Relaxed structures: ZrS2

One point defect at a time was put into ZrS2: Zr interstitial; Cu interstitial. The perfect cell has 24 atoms. Its lattice was held, and the atoms relaxed.

A neutral Zr interstitial in ZrS2 (P21/c), 24-atom cell, relaxed in PBEsol:
25
Lattice="5.0231 0 6.2211 -6.0453 6.3418 -0.0019 -6.0453 -6.3418 -0.0019" pbc="T T T"
S -9.539 -1.905 -0.002
S -2.535 1.59 0.037
S -8.561 1.861 0.013
S -0.461 -1.115 0.88
Zr -10.352 0.311 1.067
S -6.745 -0.9 1.223
Zr -4.473 0.312 1.356
S -5.832 -4.141 1.926
Zr -2.095 -2.748 1.942
Zr -2.04 3.434 1.878
S -5.82 2.298 2.039
S -2.962 -4.89 3.062
Zr -0.491 -0.023 3.119
S -4.111 4.97 3.081
S -4.068 -1.496 3.171
S -2.919 1.327 3.152
S -1.21 4 4.194
Zr -4.936 -3.638 4.292
S -1.2 -2.246 4.309
Zr -4.991 2.865 4.355
Zr 3.488 -0.356 4.879
S -6.331 0.855 5.008
Zr -2.724 -0.355 5.165
S -0.524 1.072 5.356
S 1.55 -1.634 6.198

A neutral Cu interstitial in ZrS2 (P21/c), 24-atom cell, relaxed in PBEsol:
25
Lattice="5.0231 0 6.2211 -6.0453 6.3418 -0.0019 -6.0453 -6.3418 -0.0019" pbc="T T T"
S -2.582 1.734 0.012
S -8.563 1.758 0.017
S -6.745 -0.804 1.166
S -0.679 -0.776 1.217
Zr -10.504 0.415 1.192
Zr -4.489 0.363 1.234
S -5.846 -3.952 1.88
Zr -2.049 -2.808 1.881
S -5.841 2.367 1.91
Zr -2.043 3.535 1.867
S -3.057 -4.884 3.131
S -3.99 -1.44 3.057
S -3.066 1.452 3.133
S -3.974 4.939 3.099
Cu -0.134 -0.815 3.449
Zr -5.001 -3.498 4.299
Zr -4.99 2.802 4.335
S -1.217 4.007 4.285
S -1.293 -2.475 4.377
Zr -2.648 -0.343 5.012
Zr 3.506 -0.322 4.996
S -6.326 0.803 5.007
S -0.356 0.829 4.984
S -4.537 -1.732 6.199
S 1.568 -1.704 6.181
